Relaxed structures: LiTiS2

In LiTiS2, every S atom was replaced by Se or Te. Each began in the structure of LiTiS2, and the atoms and the lattice relaxed within its symmetry.

LiTiS2 (P-3m1), relaxed in PBEsol (GPAW):
{"group": "P-3m1", "cell": {"a": 3.388, "c": 6.18}, "sites": [["Li", "1b", 0, 0, 0.5], ["S", "2d", "1/3", "2/3", 0.2374], ["Ti", "1a", 0, 0, 0]]}

LiTiS2 (P-3m1), relaxed in revTPSS (VASP):
{"group": "P-3m1", "cell": {"a": 3.411, "c": 6.194}, "sites": [["Li", "1b", 0, 0, 0.5], ["S", "2d", "1/3", "2/3", 0.2392], ["Ti", "1a", 0, 0, 0]]}

LiTiSe2 (P-3m1), relaxed in PBEsol (GPAW):
{"group": "P-3m1", "cell": {"a": 3.563, "c": 6.461}, "sites": [["Li", "1b", 0, 0, 0.5], ["Se", "2d", "1/3", "2/3", 0.2396], ["Ti", "1a", 0, 0, 0]]}

LiTiSe2 (P-3m1), relaxed in LDA (VASP):
{"group": "P-3m1", "cell": {"a": 3.528, "c": 6.363}, "sites": [["Li", "1b", 0, 0, 0.5], ["Se", "2d", "1/3", "2/3", 0.2421], ["Ti", "1a", 0, 0, 0]]}

LiTiSe2 (P-3m1), relaxed in revTPSS (VASP):
{"group": "P-3m1", "cell": {"a": 3.584, "c": 6.48}, "sites": [["Li", "1b", 0, 0, 0.5], ["Se", "2d", "1/3", "2/3", 0.2407], ["Ti", "1a", 0, 0, 0]]}

LiTiTe2 (P-3m1), spin-polarized, relaxed in PBEsol (GPAW):
{"group": "P-3m1", "cell": {"a": 3.859, "c": 6.907}, "sites": [["Li", "1b", 0, 0, 0.5], ["Te", "2d", "1/3", "2/3", 0.2404], ["Ti", "1a", 0, 0, 0]]}

LiTiTe2 (P-3m1), spin-polarized, relaxed in LDA (VASP):
{"group": "P-3m1", "cell": {"a": 3.816, "c": 6.844}, "sites": [["Li", "1b", 0, 0, 0.5], ["Te", "2d", "1/3", "2/3", 0.2422], ["Ti", "1a", 0, 0, 0]]}

LiTiTe2 (P-3m1), spin-polarized, relaxed in revTPSS (VASP):
{"group": "P-3m1", "cell": {"a": 3.917, "c": 6.898}, "sites": [["Li", "1b", 0, 0, 0.5], ["Te", "2d", "1/3", "2/3", 0.2406], ["Ti", "1a", 0, 0, 0]]}

LiTiSe2 (P-3m1), held on the lattice of LiTiS2, relaxed in PBEsol (GPAW):
{"group": "P-3m1", "cell": {"a": 3.388, "c": 6.18}, "sites": [["Li", "1b", 0, 0, 0.5], ["Se", "2d", "1/3", "2/3", 0.2525], ["Ti", "1a", 0, 0, 0]]}

LiTiSe2 (P-3m1), held on the lattice of LiTiS2, relaxed in LDA (VASP):
{"group": "P-3m1", "cell": {"a": 3.354, "c": 6.084}, "sites": [["Li", "1b", 0, 0, 0.5], ["Se", "2d", "1/3", "2/3", 0.2552], ["Ti", "1a", 0, 0, 0]]}

LiTiSe2 (P-3m1), held on the lattice of LiTiS2, relaxed in revTPSS (VASP):
{"group": "P-3m1", "cell": {"a": 3.411, "c": 6.195}, "sites": [["Li", "1b", 0, 0, 0.5], ["Se", "2d", "1/3", "2/3", 0.2534], ["Ti", "1a", 0, 0, 0]]}
